Crystal record: Ba2ZrTiS6 (P-3m1)

The starting structure is that of BaTiS3 (P6_3/mmc), with 1/2 of the Ti replaced by Zr in one ordered arrangement.

PBEsol: plane-wave DFT (GPAW), gave the structure
PET-OMat-S: machine-learned potential, relaxed for itself

Computing times, on virtual CPUs of a shared server
Method | k-points | One run
PBEsol (GPAW) | 4×4×4 | 1.7 min on 2 CPUs
r2SCAN (Quantum ESPRESSO) | 4×4×4 | not given
PET-OMat-S | n/a | under 1 s on 1 CPU
One run is the wall time to compute the 10-atom cell from scratch, at fixed geometry with those k-points, plus any analysis of its bands, orbitals and charges, which differs between methods.

A machine-learned potential finds that this structure, once disturbed, distorts and gains at least 18 meV per atom. The formation energy's elemental references include the S8 molecule.

The crystal is trigonal (P-3m1). Its primitive cell in JSON:
{"lattice_angstrom": [[0.0, -5.8191, 3.3596], [0.0, 5.8191, 3.3596], [-5.9737, 0.0, 0.0]], "species": ["S", "S", "S", "S", "S", "S", "Ti", "Zr", "Ba", "Ba"], "fractional": [[0.8302, 0.1698, 0.7377], [0.6604, 0.8302, 0.2623], [0.1698, 0.3396, 0.2623], [0.8302, 0.6604, 0.7377], [0.1698, 0.8302, 0.2623], [0.3396, 0.1698, 0.7377], [0.0, 0.0, 0.5], [0.0, 0.0, 0.0], [0.3333, 0.6667, 0.727], [0.6667, 0.3333, 0.273]]}

Property | Method and value
Formation energy (eV/atom) | PBEsol gives −1.786, PET-OMat-S gives −1.711
Volume per atom (Å³) | PBEsol gives 23.36, PET-OMat-S gives 24.94

It has no band gap in PBEsol.

At 0 K, PET-OMat-S finds it unstable, with imaginary vibration at the zone centre (down to 145i cm⁻¹).